Relaxed structures: ScN

In ScN, a fraction x of the N atoms was replaced by C. Every composition used one cell of 8 atoms with 4 of these sites, and the atoms and the lattice relaxed.

Sc4CN3 (Pm-3m), relaxed in PBEsol (VASP):
{"group": "Pm-3m", "cell": {"a": 4.513}, "sites": [["C", "1b", 0.5, 0.5, 0.5], ["N", "3d", 0, 0, 0.5], ["Sc", "1a", 0, 0, 0], ["Sc", "3c", 0, 0.5, 0.5]]}

Sc2CN (P4/mmm), relaxed in PBEsol (VASP):
{"group": "P4/mmm", "cell": {"a": 3.222, "c": 4.551}, "sites": [["C", "1b", 0, 0, 0.5], ["N", "1c", 0.5, 0.5, 0], ["Sc", "1a", 0, 0, 0], ["Sc", "1d", 0.5, 0.5, 0.5]]}

Sc4C3N (Pm-3m), relaxed in PBEsol (VASP):
{"group": "Pm-3m", "cell": {"a": 4.597}, "sites": [["C", "3c", 0, 0.5, 0.5], ["N", "1a", 0, 0, 0], ["Sc", "1b", 0.5, 0.5, 0.5], ["Sc", "3d", 0, 0, 0.5]]}

ScC (Fm-3m), relaxed in PBEsol (VASP):
{"group": "Fm-3m", "cell": {"a": 4.638}, "sites": [["C", "4b", 0, 0, 0.5], ["Sc", "4a", 0, 0, 0]]}
